Relaxed structures: YSc2AlN4

One point defect at a time was put into YSc2AlN4: N vacancy (next to 3 Sc and 3 Y); Sc vacancy (site 2 of 2); O interstitial. The perfect cell has 32 atoms. Its lattice was held, and the atoms relaxed.

A neutral N vacancy (next to 3 Sc and 3 Y) in YSc2AlN4 (R3m), 32-atom cell, relaxed in PBEsol (VASP):
{"group": "R3m", "cell": {"a": 6.351, "c": 30.865}, "sites": [["Al", "3a", 0, 0, 0.0029], ["Al", "9b", 0.0034, 0.5017, 0.0029], ["N", "3a", 0, 0, 0.1225], ["N", "3a", 0, 0, 0.372], ["N", "3a", 0, 0, 0.6323], ["N", "9b", 0.0004, 0.5002, 0.3718], ["N", "9b", 0.1667, 0.3335, 0.9669], ["N", "9b", 0.1668, 0.3337, 0.2059], ["N", "9b", 0.1675, 0.3351, 0.4558], ["Sc", "3a", 0, 0, 0.498], ["Sc", "3a", 0, 0, 0.7474], ["Sc", "9b", 0.1675, 0.3351, 0.0802], ["Sc", "9b", 0.1709, 0.3418, 0.8291], ["Y", "3a", 0, 0, 0.2518], ["Y", "9b", 0.0031, 0.5015, 0.2544]]}

A neutral Sc vacancy (site 2 of 2) in YSc2AlN4 (R3m), 32-atom cell, spin-polarized, relaxed in PBEsol (VASP):
{"group": "R3m", "cell": {"a": 6.351, "c": 30.865}, "sites": [["Al", "3a", 0, 0, 0.0023], ["Al", "9b", 0.175, 0.35, 0.3386], ["N", "3a", 0, 0, 0.1215], ["N", "3a", 0, 0, 0.3725], ["N", "3a", 0, 0, 0.6335], ["N", "3a", 0, 0, 0.8716], ["N", "9b", 0.0017, 0.5009, 0.6327], ["N", "9b", 0.002, 0.501, 0.873], ["N", "9b", 0.0181, 0.509, 0.1244], ["N", "9b", 0.1724, 0.3449, 0.7026], ["Sc", "3a", 0, 0, 0.4983], ["Sc", "9b", 0.0054, 0.5027, 0.4952], ["Sc", "9b", 0.1675, 0.335, 0.0801], ["Y", "3a", 0, 0, 0.2542], ["Y", "9b", 0.167, 0.334, 0.5864]]}

A neutral O interstitial in YSc2AlN4 (R3m), 32-atom cell, relaxed in PBEsol (VASP):
33
Lattice="6.351 0 0 -3.1755 -5.5001 0 -3.1755 1.8334 -10.2883" pbc="T T T"
Al -1.636 -1 -10.266
Al -4.728 -0.941 -10.254
Al 0.045 1.793 -10.254
Al 2.943 1.643 -10.083
N -3.151 -1.875 -9.051
N -0.004 -1.914 -9.137
N 1.544 0.836 -9.076
N -1.612 0.87 -9.137
Sc -4.757 -2.802 -7.879
Sc 0 -0.055 -7.863
Sc -1.592 -2.777 -7.811
Sc -3.153 -0.074 -7.811
N -3.15 -3.714 -6.559
N -1.561 -0.957 -6.553
N 1.608 -0.954 -6.559
N 0.03 -3.705 -6.548
Sc -3.123 -1.859 -5.279
Sc 0.048 -1.855 -5.295
Sc -1.535 0.886 -5.295
Sc 1.63 0.886 -5.291
N -1.539 -2.767 -4.002
N 1.665 -2.761 -4.011
N 0.053 -0.025 -4.012
N 3.233 -0.032 -4.002
Y -3.092 -3.655 -2.581
Y 0.13 -3.647 -2.609
Y 1.688 -0.934 -2.581
Y -1.489 -0.915 -2.499
O -2.482 -5.155 -1.172
N -1.274 -4.458 -1.072
N 3.189 -1.881 -1.079
N 1.484 -4.64 -1.024
N -0.053 -1.979 -1.024
